Relaxed structures: Au4Ag5Sn3

Biaxial strain was applied to Au4Ag5Sn3 in the (0001) plane. Positive strain is tensile. Indices refer to the conventional cell of the ordered crystal (P3m1). On the cubic axes of the simpler crystal in which Au and Ag aren't told apart, (0001) is of the type {111}. The atoms and the rest of the lattice relaxed, so that the only stress is the imposed one.

Au4Ag5Sn3 (P3m1), -2.4% biaxial strain in the (0001) plane, relaxed in PBEsol (VASP):
{"group": "P3m1", "cell": {"a": 4.601, "c": 11.884}, "sites": [["Ag", "1a", 0, 0, 0.4984], ["Ag", "1a", 0, 0, 0.7494], ["Ag", "1b", "1/3", "2/3", 0.0872], ["Ag", "1b", "1/3", "2/3", 0.8357], ["Ag", "1c", "2/3", "1/3", 0.1659], ["Au", "1a", 0, 0, 0.2409], ["Au", "1b", "1/3", "2/3", 0.5908], ["Au", "1c", "2/3", "1/3", 0.4162], ["Au", "1c", "2/3", "1/3", 0.9173], ["Sn", "1a", 0, 0, 0.9969], ["Sn", "1b", "1/3", "2/3", 0.3372], ["Sn", "1c", "2/3", "1/3", 0.6641]]}

Au4Ag5Sn3 (P3m1), -1.2% biaxial strain in the (0001) plane, relaxed in PBEsol (VASP):
{"group": "P3m1", "cell": {"a": 4.657, "c": 11.702}, "sites": [["Ag", "1a", 0, 0, 0.4969], ["Ag", "1a", 0, 0, 0.7482], ["Ag", "1b", "1/3", "2/3", 0.0878], ["Ag", "1b", "1/3", "2/3", 0.8371], ["Ag", "1c", "2/3", "1/3", 0.1663], ["Au", "1a", 0, 0, 0.2406], ["Au", "1b", "1/3", "2/3", 0.5914], ["Au", "1c", "2/3", "1/3", 0.4155], ["Au", "1c", "2/3", "1/3", 0.9175], ["Sn", "1a", 0, 0, 0.9966], ["Sn", "1b", "1/3", "2/3", 0.3381], ["Sn", "1c", "2/3", "1/3", 0.664]]}

Au4Ag5Sn3 (P3m1), +1.2% biaxial strain in the (0001) plane, relaxed in PBEsol (VASP):
{"group": "P3m1", "cell": {"a": 4.77, "c": 11.438}, "sites": [["Ag", "1a", 0, 0, 0.4941], ["Ag", "1a", 0, 0, 0.7456], ["Ag", "1b", "1/3", "2/3", 0.09], ["Ag", "1b", "1/3", "2/3", 0.8399], ["Ag", "1c", "2/3", "1/3", 0.1666], ["Au", "1a", 0, 0, 0.2395], ["Au", "1b", "1/3", "2/3", 0.5931], ["Au", "1c", "2/3", "1/3", 0.4148], ["Au", "1c", "2/3", "1/3", 0.917], ["Sn", "1a", 0, 0, 0.9955], ["Sn", "1b", "1/3", "2/3", 0.3404], ["Sn", "1c", "2/3", "1/3", 0.6635]]}

Au4Ag5Sn3 (P3m1), +2.4% biaxial strain in the (0001) plane, relaxed in PBEsol (VASP):
{"group": "P3m1", "cell": {"a": 4.827, "c": 11.335}, "sites": [["Ag", "1a", 0, 0, 0.4927], ["Ag", "1a", 0, 0, 0.7443], ["Ag", "1b", "1/3", "2/3", 0.0917], ["Ag", "1b", "1/3", "2/3", 0.842], ["Ag", "1c", "2/3", "1/3", 0.166], ["Au", "1a", 0, 0, 0.2388], ["Au", "1b", "1/3", "2/3", 0.5946], ["Au", "1c", "2/3", "1/3", 0.4141], ["Au", "1c", "2/3", "1/3", 0.9161], ["Sn", "1a", 0, 0, 0.9948], ["Sn", "1b", "1/3", "2/3", 0.3419], ["Sn", "1c", "2/3", "1/3", 0.663]]}

Au4Ag5Sn3 (P3m1), +2.4% biaxial strain in the (0001) plane, other dimensions held, relaxed in PBEsol (VASP):
{"group": "P3m1", "cell": {"a": 4.827, "c": 11.557}, "sites": [["Ag", "1a", 0, 0, 0.4922], ["Ag", "1a", 0, 0, 0.7443], ["Ag", "1b", "1/3", "2/3", 0.0921], ["Ag", "1b", "1/3", "2/3", 0.8418], ["Ag", "1c", "2/3", "1/3", 0.1666], ["Au", "1a", 0, 0, 0.2373], ["Au", "1b", "1/3", "2/3", 0.5955], ["Au", "1c", "2/3", "1/3", 0.4143], ["Au", "1c", "2/3", "1/3", 0.9167], ["Sn", "1a", 0, 0, 0.9945], ["Sn", "1b", "1/3", "2/3", 0.3422], ["Sn", "1c", "2/3", "1/3", 0.6624]]}
